Relaxed structures: KRb2Au3Sb2

One point defect at a time was put into KRb2Au3Sb2: Rb-on-K antisite; Rb vacancy; Au vacancy. The perfect cell has 32 atoms. Its lattice was held, and the atoms relaxed.

A neutral Rb-on-K antisite in KRb2Au3Sb2 (R-3m), 32-atom cell, relaxed in PBEsol (VASP):
{"group": "R-3m", "cell": {"a": 12.671, "c": 21.762}, "sites": [["Au", "18g", 0, 0.2491, 0.5], ["Au", "18h", 0.0839, 0.1679, 0.1669], ["K", "9e", 0, 0.5, 0], ["Rb", "3a", 0, 0, 0], ["Rb", "6c", 0, 0, 0.4184], ["Rb", "18h", 0.0001, 0.5, 0.4188], ["Sb", "6c", 0, 0, 0.2548], ["Sb", "18h", 0.0007, 0.5004, 0.2554]]}

A neutral Rb vacancy in KRb2Au3Sb2 (R-3m), 32-atom cell, relaxed in PBEsol (VASP):
{"group": "R3m", "cell": {"a": 12.671, "c": 21.762}, "sites": [["Au", "9b", 0.0804, 0.1608, 0.1707], ["Au", "9b", 0.2004, 0.1002, 0.8257], ["Au", "18c", 0.0824, 0.4026, 0.1678], ["K", "3a", 0, 0, 0.0218], ["K", "9b", 0.1733, 0.3467, 0.3177], ["Rb", "3a", 0, 0, 0.4412], ["Rb", "9b", 0.0055, 0.5027, 0.4166], ["Rb", "9b", 0.0101, 0.5051, 0.5811], ["Sb", "3a", 0, 0, 0.263], ["Sb", "3a", 0, 0, 0.7606], ["Sb", "9b", 0.0144, 0.5072, 0.743], ["Sb", "9b", 0.0233, 0.5117, 0.2536]]}

A neutral Au vacancy in KRb2Au3Sb2 (R-3m), 32-atom cell, relaxed in PBEsol (VASP):
{"group": "C2/m", "cell": {"a": 16.248, "b": 12.671, "c": 10.302, "beta": 108.0}, "sites": [["Au", "2b", 0, 0.5, 0], ["Au", "4f", 0.25, 0.25, 0.5], ["Au", "8j", 0.1196, 0.371, 0.2427], ["Au", "8j", 0.1235, 0.1292, 0.2771], ["K", "4h", 0, 0.2425, 0.5], ["K", "4i", 0.2206, 0.5, 0.009], ["Rb", "4i", 0.1687, 0.5, 0.5817], ["Rb", "4i", 0.1797, 0, 0.5985], ["Rb", "8j", 0.0805, 0.2339, 0.9162], ["Sb", "4i", 0.0013, 0, 0.2905], ["Sb", "4i", 0.0067, 0.5, 0.7458], ["Sb", "8j", 0.2485, 0.2534, 0.7589]]}
